Crystal record: AgCu3Al (R3m)

The starting structure is that of Cu (Fm-3m), with 1/5 of the Cu replaced by Ag and 1/5 of the Cu replaced by Al in one ordered arrangement.

Method
The geometry is from PBE (VASP, 500 eV cutoff) under symmetry constraints. Values from the machine-learned potential PET-OMat-S follow a separate relaxation.

Computing times, on virtual CPUs of a shared server
Method | k-points | One run
PBE (VASP) | 14×14×14 | 2.3 min on 2 CPUs
LAK (VASP) | 14×14×14 | 6.7 min on 6 CPUs
PET-OMat-S | n/a | under 1 s on 1 CPU
One run is the wall time to compute the 5-atom cell from scratch, at fixed geometry with those k-points, plus any analysis of its bands, orbitals and charges, which differs between methods.

The plasma energy is the unscreened one, from the bands' slopes on the Fermi surface, which was sampled on a fine grid of its own, and not on the k-mesh. It is not the plasmon's energy, which is shifted by transitions between bands. Among metals that have been measured, Drude fits to optical data mostly come within 10% of such values for simple and noble metals. They are up to about 40% lower for transition metals and their compounds, and lower still for strongly correlated ones. The mean over directions is a root mean square. The product ρλ of resistivity and mean free path follows from the Fermi surface alone, which was sampled on a fine grid of its own, and not on the k-mesh. It assumes one mean free path λ for all electrons, and gives neither ρ nor λ by itself. The smaller it is, the less resistivity a thin film's or wire's surfaces add. As a guide to real films it is rough: among metals that have been measured, fits to resistivity against thickness match it for some, and are larger for most, at times tenfold. The mean over directions is a harmonic one.

Properties
Formation energy (eV/atom): PBE gives 0.004, PET-OMat-S gives 0.006
Volume per atom (Å³): PBE gives 13.97, PET-OMat-S gives 13.81
Drude plasma energy (mean over directions), in eV: PBE gives 7.10
Resistivity times mean free path, ρλ (mean over directions), in 10⁻¹⁶ Ω m²: PBE gives 9.74

It has no band gap in PBE.

Stability
At 0 K, PET-OMat-S finds no imaginary vibration in a supercell of 80 atoms.

Structure
Trigonal, R3m (No. 160, hexagonal axes), with a = 2.750 Å, c = 32.015 Å
Al 3a (0, 0, 0.6016)
Cu 3a (0, 0, 0.9991), 3a (0, 0, 0.2044), 3a (0, 0, 0.3953)
Ag 3a (0, 0, 0.7996)